Relaxed structures: Cu2ZnSnS4

In Cu2ZnSnS4, one Cu atom in 8 was replaced by Si, Ti or V. All runs used one cell of 32 atoms, in which the atoms and the lattice relaxed.

Cu2ZnSnS4 (I-42m), relaxed in r2SCAN+D3(BJ)-ATM:
{"group": "I-42m", "cell": {"a": 5.385, "c": 10.799}, "sites": [["Cu", "4d", 0, 0.5, 0.25], ["S", "8i", 0.2422, 0.2422, 0.867], ["Sn", "2b", 0, 0, 0.5], ["Zn", "2a", 0, 0, 0]]}

Cu2ZnSnS4 (I-42m), relaxed in r2SCANh:
{"group": "I-42m", "cell": {"a": 5.401, "c": 10.869}, "sites": [["Cu", "4d", 0, 0.5, 0.25], ["S", "8i", 0.2438, 0.2438, 0.8684], ["Sn", "2b", 0, 0, 0.5], ["Zn", "2a", 0, 0, 0]]}

Si substituting for Cu in Cu2ZnSnS4 (I-42m), 1 in 8, relaxed in r2SCAN:
{"group": "I-4", "cell": {"a": 7.793, "c": 21.649}, "sites": [["Cu", "2b", 0, 0, 0.5], ["Cu", "2c", 0, 0.5, 0.25], ["Cu", "2d", 0, 0.5, 0.75], ["Cu", "4e", 0, 0, 0.2539], ["Cu", "4f", 0, 0.5, 0.01], ["S", "8g", 0.0111, 0.2455, 0.4419], ["S", "8g", 0.0186, 0.7521, 0.1952], ["S", "8g", 0.0203, 0.236, 0.9476], ["S", "8g", 0.0265, 0.7458, 0.692], ["Si", "2a", 0, 0, 0], ["Sn", "8g", 0.2432, 0.7508, 0.3695], ["Zn", "8g", 0.2383, 0.2586, 0.3743]]}

Si substituting for Cu in Cu2ZnSnS4 (I-42m), 1 in 8, relaxed in PBEsol:
{"group": "I-4", "cell": {"a": 7.72, "c": 21.462}, "sites": [["Cu", "2b", 0, 0, 0.5], ["Cu", "2c", 0, 0.5, 0.25], ["Cu", "2d", 0, 0.5, 0.75], ["Cu", "4e", 0, 0, 0.2548], ["Cu", "4f", 0, 0.5, 0.0077], ["S", "8g", 0.0091, 0.2461, 0.443], ["S", "8g", 0.014, 0.2401, 0.9471], ["S", "8g", 0.0269, 0.7532, 0.1964], ["S", "8g", 0.0316, 0.745, 0.6926], ["Si", "2a", 0, 0, 0], ["Sn", "8g", 0.2399, 0.7489, 0.3665], ["Zn", "8g", 0.2409, 0.258, 0.3769]]}

Si substituting for Cu in Cu2ZnSnS4 (I-42m), 1 in 8, relaxed in r2SCAN+D3(BJ)-ATM:
{"group": "I-4", "cell": {"a": 7.755, "c": 21.544}, "sites": [["Cu", "2b", 0, 0, 0.5], ["Cu", "2c", 0, 0.5, 0.25], ["Cu", "2d", 0, 0.5, 0.75], ["Cu", "4e", 0, 0, 0.2542], ["Cu", "4f", 0, 0.5, 0.0087], ["S", "8g", 0.0083, 0.2459, 0.4421], ["S", "8g", 0.0181, 0.2369, 0.9474], ["S", "8g", 0.0218, 0.7525, 0.1952], ["S", "8g", 0.0291, 0.7455, 0.6919], ["Si", "2a", 0, 0, 0], ["Sn", "8g", 0.2432, 0.7505, 0.3681], ["Zn", "8g", 0.2385, 0.2585, 0.3757]]}

Ti substituting for Cu in Cu2ZnSnS4 (I-42m), 1 in 8, spin-polarized, relaxed in r2SCAN:
{"group": "I-4", "cell": {"a": 7.719, "c": 21.866}, "sites": [["Cu", "2b", 0, 0, 0.5], ["Cu", "2c", 0, 0.5, 0.25], ["Cu", "2d", 0, 0.5, 0.75], ["Cu", "4e", 0, 0, 0.2486], ["Cu", "4f", 0, 0.5, 0.0028], ["S", "8g", 0.0106, 0.2483, 0.4416], ["S", "8g", 0.0111, 0.7491, 0.192], ["S", "8g", 0.0117, 0.2594, 0.9396], ["S", "8g", 0.0155, 0.7513, 0.6937], ["Sn", "8g", 0.2441, 0.7544, 0.3719], ["Ti", "2a", 0, 0, 0], ["Zn", "8g", 0.2431, 0.2504, 0.3733]]}

Ti substituting for Cu in Cu2ZnSnS4 (I-42m), 1 in 8, spin-polarized, relaxed in PBEsol (doubtful):
{"group": "I-4", "cell": {"a": 7.669, "c": 21.708}, "sites": [["Cu", "2b", 0, 0, 0.5], ["Cu", "2c", 0, 0.5, 0.25], ["Cu", "2d", 0, 0.5, 0.75], ["Cu", "4e", 0, 0, 0.2487], ["Cu", "4f", 0, 0.5, 0.0037], ["S", "8g", 0.0117, 0.749, 0.1933], ["S", "8g", 0.012, 0.2474, 0.4425], ["S", "8g", 0.019, 0.2541, 0.9429], ["S", "8g", 0.0209, 0.7511, 0.6949], ["Sn", "8g", 0.2433, 0.2463, 0.628], ["Ti", "2a", 0, 0, 0], ["Zn", "8g", 0.2398, 0.2533, 0.373]]}

Ti substituting for Cu in Cu2ZnSnS4 (I-42m), 1 in 8, spin-polarized, relaxed in r2SCAN+D3(BJ)-ATM:
{"group": "I-4", "cell": {"a": 7.688, "c": 21.772}, "sites": [["Cu", "2b", 0, 0, 0.5], ["Cu", "2c", 0, 0.5, 0.25], ["Cu", "2d", 0, 0.5, 0.75], ["Cu", "4e", 0, 0, 0.2486], ["Cu", "4f", 0, 0.5, 0.0028], ["S", "8g", 0.0107, 0.2483, 0.4416], ["S", "8g", 0.0114, 0.7491, 0.1921], ["S", "8g", 0.0115, 0.2598, 0.9396], ["S", "8g", 0.0157, 0.7513, 0.6938], ["Sn", "8g", 0.2439, 0.7543, 0.3718], ["Ti", "2a", 0, 0, 0], ["Zn", "8g", 0.2432, 0.2504, 0.3733]]}

Ti substituting for Cu in Cu2ZnSnS4 (I-42m), 1 in 8, spin-polarized, relaxed in HSE06 (doubtful):
{"group": "I-4", "cell": {"a": 7.754, "c": 22.061}, "sites": [["Cu", "2b", 0, 0, 0.5], ["Cu", "2c", 0, 0.5, 0.25], ["Cu", "2d", 0, 0.5, 0.75], ["Cu", "4e", 0, 0, 0.2486], ["Cu", "4f", 0, 0.5, 0.0026], ["S", "8g", 0.0067, 0.2599, 0.9376], ["S", "8g", 0.0074, 0.7491, 0.1906], ["S", "8g", 0.0076, 0.2485, 0.4401], ["S", "8g", 0.0107, 0.7513, 0.6921], ["Sn", "8g", 0.2438, 0.7536, 0.3721], ["Ti", "2a", 0, 0, 0], ["Zn", "8g", 0.2442, 0.2499, 0.3732]]}

Ti substituting for Cu in Cu2ZnSnS4 (I-42m), 1 in 8, spin-polarized, relaxed in r2SCANh (doubtful):
{"group": "I-4", "cell": {"a": 7.712, "c": 21.906}, "sites": [["Cu", "2b", 0, 0, 0.5], ["Cu", "2c", 0, 0.5, 0.25], ["Cu", "2d", 0, 0.5, 0.75], ["Cu", "4e", 0, 0, 0.2484], ["Cu", "4f", 0, 0.5, 0.0026], ["S", "8g", 0.0085, 0.2607, 0.9381], ["S", "8g", 0.0092, 0.749, 0.1913], ["S", "8g", 0.0095, 0.2485, 0.4408], ["S", "8g", 0.0128, 0.7515, 0.693], ["Sn", "8g", 0.2433, 0.754, 0.372], ["Ti", "2a", 0, 0, 0], ["Zn", "8g", 0.244, 0.2499, 0.3732]]}

V substituting for Cu in Cu2ZnSnS4 (I-42m), 1 in 8, spin-polarized, relaxed in r2SCAN:
{"group": "I-4", "cell": {"a": 7.724, "c": 21.694}, "sites": [["Cu", "2b", 0, 0, 0.5], ["Cu", "2c", 0, 0.5, 0.25], ["Cu", "2d", 0, 0.5, 0.75], ["Cu", "4e", 0, 0, 0.249], ["Cu", "4f", 0, 0.5, 0.0024], ["S", "8g", 0.0089, 0.7495, 0.1917], ["S", "8g", 0.0102, 0.2483, 0.4417], ["S", "8g", 0.0115, 0.2571, 0.9411], ["S", "8g", 0.0142, 0.7506, 0.6931], ["Sn", "8g", 0.2457, 0.2458, 0.6268], ["V", "2a", 0, 0, 0], ["Zn", "8g", 0.2448, 0.2514, 0.3738]]}

V substituting for Cu in Cu2ZnSnS4 (I-42m), 1 in 8, spin-polarized, relaxed in r2SCAN+D3(BJ)-ATM:
{"group": "I-4", "cell": {"a": 7.694, "c": 21.589}, "sites": [["Cu", "2b", 0, 0, 0.5], ["Cu", "2c", 0, 0.5, 0.25], ["Cu", "2d", 0, 0.5, 0.75], ["Cu", "4e", 0, 0, 0.2489], ["Cu", "4f", 0, 0.5, 0.0026], ["S", "8g", 0.009, 0.7494, 0.1917], ["S", "8g", 0.0103, 0.2482, 0.4417], ["S", "8g", 0.0119, 0.2573, 0.9412], ["S", "8g", 0.0145, 0.7507, 0.6932], ["Sn", "8g", 0.2455, 0.246, 0.6268], ["V", "2a", 0, 0, 0], ["Zn", "8g", 0.2448, 0.2515, 0.3738]]}
